Relaxed structures: Sn3GeO8

Hydrostatic pressure was applied to Sn3GeO8. The atoms and the lattice relaxed at each pressure.

Sn3GeO8 (I-42m), at 5 GPa, relaxed in PBEsol:
{"group": "I-42m", "cell": {"a": 4.923, "c": 10.489}, "sites": [["Ge", "2a", 0, 0, 0], ["O", "8i", 0.2013, 0.2013, 0.3403], ["O", "8i", 0.2192, 0.2192, 0.0883], ["Sn", "2b", 0, 0, 0.5], ["Sn", "4d", 0, 0.5, 0.25]]}

Sn3GeO8 (I-42m), at 10 GPa, relaxed in PBEsol:
{"group": "I-42m", "cell": {"a": 4.895, "c": 10.369}, "sites": [["Ge", "2a", 0, 0, 0], ["O", "8i", 0.2018, 0.2018, 0.3416], ["O", "8i", 0.2189, 0.2189, 0.0896], ["Sn", "2b", 0, 0, 0.5], ["Sn", "4d", 0, 0.5, 0.25]]}

Sn3GeO8 (I-42m), at 15 GPa, relaxed in PBEsol:
{"group": "I-42m", "cell": {"a": 4.868, "c": 10.27}, "sites": [["Ge", "2a", 0, 0, 0], ["O", "8i", 0.2025, 0.2025, 0.3426], ["O", "8i", 0.2187, 0.2187, 0.0907], ["Sn", "2b", 0, 0, 0.5], ["Sn", "4d", 0, 0.5, 0.25]]}
